Relaxed structures: TiTaNb4N6

Shear strain was applied to TiTaNb4N6 between [0001] and [1-100]. The strain is the decrease of the right angle between them, in hundredths of a radian. Only the atoms relaxed in the strained cells.

TiTaNb4N6 (P3m1), relaxed in PBE (VASP):
{"group": "P3m1", "cell": {"a": 2.951, "c": 17.115}, "sites": [["N", "1c", "2/3", "1/3", 0.0025], ["N", "1c", "2/3", "1/3", 0.1642], ["N", "1c", "2/3", "1/3", 0.3311], ["N", "1c", "2/3", "1/3", 0.499], ["N", "1c", "2/3", "1/3", 0.6673], ["N", "1c", "2/3", "1/3", 0.8359], ["Nb", "1a", 0, 0, 0.2461], ["Nb", "1a", 0, 0, 0.4146], ["Nb", "1a", 0, 0, 0.5831], ["Nb", "1a", 0, 0, 0.7516], ["Ta", "1a", 0, 0, 0.9207], ["Ti", "1a", 0, 0, 0.0838]]}

TiTaNb4N6 (P3m1), relaxed in r2SCAN (VASP):
{"group": "P3m1", "cell": {"a": 2.957, "c": 17.166}, "sites": [["N", "1c", "2/3", "1/3", 0.0024], ["N", "1c", "2/3", "1/3", 0.1622], ["N", "1c", "2/3", "1/3", 0.3304], ["N", "1c", "2/3", "1/3", 0.4991], ["N", "1c", "2/3", "1/3", 0.668], ["N", "1c", "2/3", "1/3", 0.8379], ["Nb", "1a", 0, 0, 0.2452], ["Nb", "1a", 0, 0, 0.4143], ["Nb", "1a", 0, 0, 0.5835], ["Nb", "1a", 0, 0, 0.7526], ["Ta", "1a", 0, 0, 0.9213], ["Ti", "1a", 0, 0, 0.0832]]}

TiTaNb4N6 (P3m1), +2.25% shear strain between [0001] and [1-100], relaxed in PBE (VASP):
{"group": "Cm", "cell": {"a": 5.112, "b": 2.951, "c": 17.116, "beta": 91.29}, "sites": [["N", "2a", 0.3282, 0, 0.1642], ["N", "2a", 0.3302, 0, 0.3311], ["N", "2a", 0.3323, 0, 0.499], ["N", "2a", 0.3343, 0, 0.6673], ["N", "2a", 0.3364, 0, 0.8359], ["N", "2a", 0.3392, 0, 0.0025], ["Nb", "2a", 0.0019, 0, 0.7516], ["Nb", "2a", 0.4959, 0.5, 0.2461], ["Nb", "2a", 0.4978, 0.5, 0.4146], ["Nb", "2a", 0.4998, 0.5, 0.5831], ["Ta", "2a", 0.0041, 0, 0.9207], ["Ti", "2a", 0.4997, 0.5, 0.0838]]}

TiTaNb4N6 (P3m1), +4.5% shear strain between [0001] and [1-100], relaxed in PBE (VASP):
{"group": "Cm", "cell": {"a": 5.113, "b": 2.951, "c": 17.12, "beta": 92.58}, "sites": [["N", "2a", 0.3226, 0, 0.1643], ["N", "2a", 0.3268, 0, 0.3311], ["N", "2a", 0.3313, 0, 0.499], ["N", "2a", 0.3358, 0, 0.6673], ["N", "2a", 0.3403, 0, 0.8359], ["N", "2a", 0.3461, 0, 0.0023], ["Nb", "2a", 0.0043, 0, 0.7516], ["Nb", "2a", 0.4913, 0.5, 0.2461], ["Nb", "2a", 0.4953, 0.5, 0.4146], ["Nb", "2a", 0.4997, 0.5, 0.5831], ["Ta", "2a", 0.0088, 0, 0.9207], ["Ti", "2a", 0.4976, 0.5, 0.0839]]}

TiTaNb4N6 (P3m1), +6.75% shear strain between [0001] and [1-100], relaxed in PBE (VASP):
{"group": "Cm", "cell": {"a": 5.115, "b": 2.951, "c": 17.125, "beta": 93.87}, "sites": [["N", "2a", 0.3145, 0, 0.1642], ["N", "2a", 0.3223, 0, 0.3311], ["N", "2a", 0.3303, 0, 0.499], ["N", "2a", 0.3383, 0, 0.6673], ["N", "2a", 0.3463, 0, 0.8358], ["N", "2a", 0.3564, 0, 0.0019], ["Nb", "2a", 0.008, 0, 0.7517], ["Nb", "2a", 0.4846, 0.5, 0.2462], ["Nb", "2a", 0.4919, 0.5, 0.4147], ["Nb", "2a", 0.4999, 0.5, 0.5832], ["Ta", "2a", 0.0159, 0, 0.9208], ["Ti", "2a", 0.4916, 0.5, 0.0841]]}

TiTaNb4N6 (P3m1), +6.75% shear strain between [0001] and [1-100], relaxed in r2SCAN (VASP):
{"group": "Cm", "cell": {"a": 5.125, "b": 2.957, "c": 17.176, "beta": 93.87}, "sites": [["N", "2a", 0.3089, 0, 0.162], ["N", "2a", 0.3193, 0, 0.3303], ["N", "2a", 0.3298, 0, 0.4991], ["N", "2a", 0.3404, 0, 0.6681], ["N", "2a", 0.3502, 0, 0.8379], ["N", "2a", 0.3619, 0, 0.0016], ["Nb", "2a", 0.001, 0, 0.5836], ["Nb", "2a", 0.0115, 0, 0.7527], ["Nb", "2a", 0.4804, 0.5, 0.2454], ["Nb", "2a", 0.4904, 0.5, 0.4145], ["Ta", "2a", 0.021, 0, 0.9213], ["Ti", "2a", 0.4851, 0.5, 0.0836]]}
